Relaxed structures: NiAg2Cu4

Films of NiAg2Cu4 with (100) faces were cut to different thicknesses. Each has the bulk's composition, and bare surfaces. The in-plane lattice was held at the bulk's, and all atoms relaxed.

NiAg2Cu4 (I4mm), relaxed in r2SCAN+rVV10:
{"group": "I4mm", "cell": {"a": 2.778, "c": 23.141}, "sites": [["Ag", "2a", 0, 0, 0.4402], ["Ag", "2a", 0, 0, 0.8476], ["Cu", "2a", 0, 0, 0.0187], ["Cu", "2a", 0, 0, 0.1411], ["Cu", "2a", 0, 0, 0.2682], ["Cu", "2a", 0, 0, 0.7041], ["Ni", "2a", 0, 0, 0.58]]}

The (100) surface of NiAg2Cu4 (I4mm), 4.1 Å film, spin-polarized, relaxed in r2SCAN:
21
Lattice="23.2688 0 0 0 2.7913 0 0 0 15.7628" pbc="T T F"
Cu 4.939 1.396 6.382
Cu 14.822 1.396 6.359
Ag 7.996 1.396 6.454
Ag 21.856 1.396 6.491
Cu 12.11 1.396 6.632
Ni 2.042 1.396 6.723
Cu 17.667 1.396 6.662
Cu 0.391 0 7.881
Cu 3.656 0 7.881
Cu 6.256 0 7.881
Ag 10.16 0 7.881
Ni 13.598 0 7.881
Cu 16.106 0 7.881
Ag 19.657 0 7.881
Ni 2.042 1.396 9.04
Cu 12.11 1.396 9.131
Cu 17.667 1.396 9.101
Ag 7.996 1.396 9.308
Ag 21.856 1.396 9.272
Cu 4.939 1.396 9.381
Cu 14.822 1.396 9.404

The (100) surface of NiAg2Cu4 (I4mm), 4.1 Å film, spin-polarized, relaxed in PBEsol:
21
Lattice="23.3067 0 0 0 2.763 0 0 0 15.7628" pbc="T T F"
Cu 4.932 1.382 6.377
Cu 14.845 1.382 6.357
Ag 7.993 1.382 6.48
Ag 21.902 1.382 6.522
Cu 12.104 1.382 6.647
Ni 2.061 1.382 6.725
Cu 17.724 1.382 6.673
Cu 0.421 0 7.881
Cu 3.654 0 7.881
Cu 6.25 0 7.881
Ag 10.15 0 7.881
Ni 13.622 0 7.881
Cu 16.136 0 7.881
Ag 19.712 0 7.881
Ni 2.061 1.382 9.037
Cu 12.104 1.382 9.116
Cu 17.724 1.382 9.09
Ag 21.902 1.382 9.241
Ag 7.993 1.382 9.283
Cu 4.932 1.382 9.386
Cu 14.845 1.382 9.406

The (100) surface of NiAg2Cu4 (I4mm), 4.1 Å film, spin-polarized, relaxed in r2SCAN+rVV10:
21
Lattice="23.1418 0 0 0 2.778 0 0 0 15.7628" pbc="T T F"
Cu 4.924 1.389 6.382
Cu 14.737 1.389 6.35
Ag 7.963 1.389 6.454
Ag 21.729 1.389 6.496
Cu 12.038 1.389 6.626
Ni 2.029 1.389 6.722
Cu 17.568 1.389 6.658
Cu 0.385 0 7.881
Cu 3.638 0 7.881
Cu 6.236 0 7.881
Ag 10.107 0 7.881
Ni 13.521 0 7.881
Cu 16.012 0 7.881
Ag 19.544 0 7.881
Ni 2.029 1.389 9.041
Cu 12.038 1.389 9.137
Cu 17.568 1.389 9.105
Ag 7.963 1.389 9.308
Ag 21.729 1.389 9.267
Cu 4.924 1.389 9.381
Cu 14.737 1.389 9.412

The (100) surface of NiAg2Cu4 (I4mm), 5.5 Å film, relaxed in r2SCAN:
28
Lattice="23.2688 0 0 0 2.7913 0 0 0 17.1442" pbc="T T F"
Cu 5.227 1.396 6.387
Ag 8.008 1.396 6.427
Ag 21.922 1.396 6.449
Ni 1.478 1.396 6.452
Cu 12.409 1.396 6.831
Cu 14.918 1.396 6.769
Cu 17.486 1.396 6.788
Cu 3.331 0 7.138
Ag 19.703 0 7.532
Ag 10.191 0 7.591
Cu 0.235 0 7.957
Cu 6.441 0 7.974
Cu 16.191 0 8.319
Ni 13.707 0 8.353
Ni 2.073 1.396 8.791
Cu 4.556 1.396 8.826
Cu 11.87 1.396 9.187
Cu 18.075 1.396 9.17
Ag 8.069 1.396 9.612
Ag 21.826 1.396 9.553
Cu 14.966 1.396 10.006
Cu 0.775 0 10.313
Cu 3.283 0 10.375
Cu 5.851 0 10.356
Ag 10.287 0 10.695
Ni 13.113 0 10.693
Ag 19.642 0 10.717
Cu 16.861 0 10.757

The (100) surface of NiAg2Cu4 (I4mm), 5.5 Å film, relaxed in PBEsol:
28
Lattice="23.3067 0 0 0 2.763 0 0 0 17.1442" pbc="T T F"
Ni 1.451 1.382 6.443
Cu 5.25 1.382 6.373
Ag 8.038 1.382 6.459
Ag 21.943 1.382 6.485
Cu 12.43 1.382 6.847
Cu 14.948 1.382 6.787
Cu 17.525 1.382 6.823
Cu 3.33 0 7.097
Ag 10.199 0 7.623
Ag 19.753 0 7.589
Cu 0.226 0 7.965
Cu 6.455 0 7.964
Ni 13.737 0 8.375
Cu 16.21 0 8.353
Ni 2.083 1.382 8.769
Cu 4.557 1.382 8.791
Cu 11.879 1.382 9.179
Cu 18.108 1.382 9.18
Ag 21.853 1.382 9.522
Ag 8.099 1.382 9.555
Cu 14.983 1.382 10.047
Cu 0.776 0 10.298
Cu 5.872 0 10.322
Cu 3.295 0 10.357
Ag 10.29 0 10.659
Ni 13.104 0 10.701
Ag 19.691 0 10.686
Cu 16.903 0 10.771

The (100) surface of NiAg2Cu4 (I4mm), 5.5 Å film, relaxed in r2SCAN+rVV10:
28
Lattice="23.1418 0 0 0 2.778 0 0 0 17.1442" pbc="T T F"
Ni 1.466 1.389 6.447
Cu 5.199 1.389 6.383
Ag 7.964 1.389 6.417
Ag 21.808 1.389 6.429
Cu 12.324 1.389 6.838
Cu 14.836 1.389 6.772
Cu 17.411 1.389 6.798
Cu 3.312 0 7.142
Ag 10.112 0 7.627
Ag 19.623 0 7.57
Cu 0.226 0 7.953
Cu 6.41 0 7.967
Cu 16.106 0 8.321
Ni 13.628 0 8.354
Ni 2.057 1.389 8.79
Cu 4.535 1.389 8.824
Cu 11.797 1.389 9.191
Cu 17.981 1.389 9.177
Ag 21.683 1.389 9.517
Ag 8.052 1.389 9.574
Cu 14.883 1.389 10.002
Cu 0.753 0 10.306
Cu 5.84 0 10.346
Cu 3.265 0 10.373
Ag 10.237 0 10.715
Ni 13.036 0 10.697
Ag 19.535 0 10.728
Cu 16.77 0 10.762

The (100) surface of NiAg2Cu4 (I4mm), 6.9 Å film, relaxed in r2SCAN:
35
Lattice="23.2688 0 0 0 2.7913 0 0 0 18.5256" pbc="T T F"
Cu 12.278 1.396 6.235
Ag 7.969 1.396 6.297
Ag 22.029 1.396 6.472
Cu 5.101 1.396 6.712
Cu 14.705 1.396 6.714
Cu 17.623 1.396 6.689
Ni 1.86 1.396 6.829
Ag 10.301 0 7.282
Ag 19.68 0 7.614
Cu 3.478 0 7.905
Cu 0.335 0 8.031
Cu 6.624 0 8.033
Ni 13.102 0 7.983
Cu 16.226 0 8.022
Ni 1.962 1.396 9.263
Cu 4.983 1.396 9.263
Ag 8.656 1.396 9.263
Cu 11.533 1.396 9.263
Cu 14.62 1.396 9.263
Cu 17.958 1.396 9.263
Ag 21.603 1.396 9.263
Cu 0.335 0 10.494
Cu 6.624 0 10.493
Ni 13.102 0 10.542
Cu 16.226 0 10.504
Cu 3.478 0 10.62
Ag 19.68 0 10.912
Ag 10.301 0 11.244
Ni 1.86 1.396 11.697
Cu 5.101 1.396 11.814
Cu 14.705 1.396 11.811
Cu 17.623 1.396 11.837
Ag 22.029 1.396 12.053
Ag 7.969 1.396 12.228
Cu 12.278 1.396 12.291

The (100) surface of NiAg2Cu4 (I4mm), 6.9 Å film, relaxed in PBEsol:
35
Lattice="23.3067 0 0 0 2.763 0 0 0 18.5256" pbc="T T F"
Cu 12.283 1.382 6.236
Ag 8.009 1.382 6.332
Ag 22.037 1.382 6.506
Cu 5.139 1.382 6.733
Cu 14.708 1.382 6.733
Cu 17.682 1.382 6.72
Ni 1.85 1.382 6.834
Ag 10.317 0 7.287
Ag 19.725 0 7.652
Cu 3.485 0 7.906
Cu 0.32 0 8.037
Cu 6.667 0 8.049
Ni 13.094 0 7.996
Cu 16.248 0 8.028
Ni 1.96 1.382 9.263
Cu 5.003 1.382 9.263
Ag 8.694 1.382 9.263
Cu 11.511 1.382 9.263
Cu 14.633 1.382 9.263
Cu 17.992 1.382 9.263
Ag 21.642 1.382 9.263
Cu 0.32 0 10.489
Cu 6.667 0 10.477
Ni 13.094 0 10.529
Cu 16.248 0 10.498
Cu 3.485 0 10.62
Ag 19.725 0 10.873
Ag 10.317 0 11.238
Ni 1.85 1.382 11.691
Cu 5.139 1.382 11.792
Cu 14.708 1.382 11.792
Cu 17.682 1.382 11.805
Ag 22.037 1.382 12.02
Ag 8.009 1.382 12.193
Cu 12.283 1.382 12.29

The (100) surface of NiAg2Cu4 (I4mm), 6.9 Å film, relaxed in r2SCAN+rVV10:
35
Lattice="23.1418 0 0 0 2.778 0 0 0 18.5256" pbc="T T F"
Cu 12.216 1.389 6.231
Ag 7.935 1.389 6.309
Ag 21.894 1.389 6.479
Cu 5.076 1.389 6.716
Cu 14.639 1.389 6.71
Cu 17.519 1.389 6.674
Ni 1.838 1.389 6.828
Ag 10.252 0 7.295
Ag 19.563 0 7.62
Cu 3.454 0 7.907
Cu 0.321 0 8.037
Cu 6.594 0 8.039
Ni 13.038 0 7.983
Cu 16.145 0 8.028
Ni 1.945 1.389 9.263
Cu 4.955 1.389 9.263
Ag 8.617 1.389 9.263
Cu 11.475 1.389 9.263
Cu 14.546 1.389 9.263
Cu 17.867 1.389 9.263
Ag 21.47 1.389 9.263
Cu 0.321 0 10.489
Cu 6.594 0 10.487
Ni 13.038 0 10.543
Cu 16.145 0 10.498
Cu 3.454 0 10.618
Ag 19.563 0 10.906
Ag 10.252 0 11.231
Ni 1.838 1.389 11.698
Cu 5.076 1.389 11.81
Cu 14.639 1.389 11.816
Cu 17.519 1.389 11.852
Ag 21.894 1.389 12.046
Ag 7.935 1.389 12.216
Cu 12.216 1.389 12.294
